Relaxed structures: Sc2GeO2

In Sc2GeO2, every Sc atom was replaced by Al, In or Lu. Each began in the structure of Sc2GeO2, and the atoms and the lattice relaxed within its symmetry.

Sc2GeO2 (I4/mmm), relaxed in PBEsol (GPAW):
{"group": "I4/mmm", "cell": {"a": 3.515, "c": 12.517}, "sites": [["Ge", "2a", 0, 0, 0], ["O", "4d", 0, 0.5, 0.25], ["Sc", "4e", 0, 0, 0.3326]]}

Sc2GeO2 (I4/mmm), relaxed in BEEF-vdW (VASP):
{"group": "I4/mmm", "cell": {"a": 3.587, "c": 12.763}, "sites": [["Ge", "2a", 0, 0, 0], ["O", "4d", 0, 0.5, 0.25], ["Sc", "4e", 0, 0, 0.3313]]}

Al2GeO2 (I4/mmm), unstable to distortion according to a learned potential, relaxed in PBEsol (GPAW):
{"group": "I4/mmm", "cell": {"a": 3.374, "c": 11.754}, "sites": [["Al", "4e", 0, 0, 0.3241], ["Ge", "2a", 0, 0, 0], ["O", "4d", 0, 0.5, 0.25]]}

Al2GeO2 (I4/mmm), unstable to distortion according to a learned potential, relaxed in BEEF-vdW (VASP):
{"group": "I4/mmm", "cell": {"a": 3.401, "c": 12.035}, "sites": [["Al", "4e", 0, 0, 0.3217], ["Ge", "2a", 0, 0, 0], ["O", "4d", 0, 0.5, 0.25]]}

In2GeO2 (I4/mmm), unstable to distortion according to a learned potential, relaxed in r2SCAN (VASP):
{"group": "I4/mmm", "cell": {"a": 3.82, "c": 11.245}, "sites": [["Ge", "2a", 0, 0, 0], ["In", "4e", 0, 0, 0.3461], ["O", "4d", 0, 0.5, 0.25]]}

In2GeO2 (I4/mmm), unstable to distortion according to a learned potential, relaxed in PBEsol (GPAW):
{"group": "I4/mmm", "cell": {"a": 3.823, "c": 10.867}, "sites": [["Ge", "2a", 0, 0, 0], ["In", "4e", 0, 0, 0.3492], ["O", "4d", 0, 0.5, 0.25]]}

In2GeO2 (I4/mmm), unstable to distortion according to a learned potential, relaxed in BEEF-vdW (VASP) (doubtful: it relaxed to a cell whose proportions differ from the given one's by over 8%):
{"group": "I4/mmm", "cell": {"a": 3.843, "c": 12.42}, "sites": [["Ge", "2a", 0, 0, 0], ["In", "4e", 0, 0, 0.3386], ["O", "4d", 0, 0.5, 0.25]]}

Lu2GeO2 (I4/mmm), unstable to distortion according to a learned potential, relaxed in PBEsol (GPAW):
{"group": "I4/mmm", "cell": {"a": 3.67, "c": 12.846}, "sites": [["Ge", "2a", 0, 0, 0], ["Lu", "4e", 0, 0, 0.3374], ["O", "4d", 0, 0.5, 0.25]]}

Lu2GeO2 (I4/mmm), unstable to distortion according to a learned potential, relaxed in BEEF-vdW (VASP):
{"group": "I4/mmm", "cell": {"a": 3.752, "c": 13.146}, "sites": [["Ge", "2a", 0, 0, 0], ["Lu", "4e", 0, 0, 0.3357], ["O", "4d", 0, 0.5, 0.25]]}

Al2GeO2 (I4/mmm), held on the lattice of Sc2GeO2, relaxed in r2SCAN (VASP):
{"group": "I4/mmm", "cell": {"a": 3.543, "c": 12.677}, "sites": [["Al", "4e", 0, 0, 0.3135], ["Ge", "2a", 0, 0, 0], ["O", "4d", 0, 0.5, 0.25]]}

Al2GeO2 (I4/mmm), held on the lattice of Sc2GeO2, relaxed in PBEsol (GPAW):
{"group": "I4/mmm", "cell": {"a": 3.515, "c": 12.517}, "sites": [["Al", "4e", 0, 0, 0.317], ["Ge", "2a", 0, 0, 0], ["O", "4d", 0, 0.5, 0.25]]}

Al2GeO2 (I4/mmm), held on the lattice of Sc2GeO2, relaxed in BEEF-vdW (VASP):
{"group": "I4/mmm", "cell": {"a": 3.587, "c": 12.762}, "sites": [["Al", "4e", 0, 0, 0.314], ["Ge", "2a", 0, 0, 0], ["O", "4d", 0, 0.5, 0.25]]}
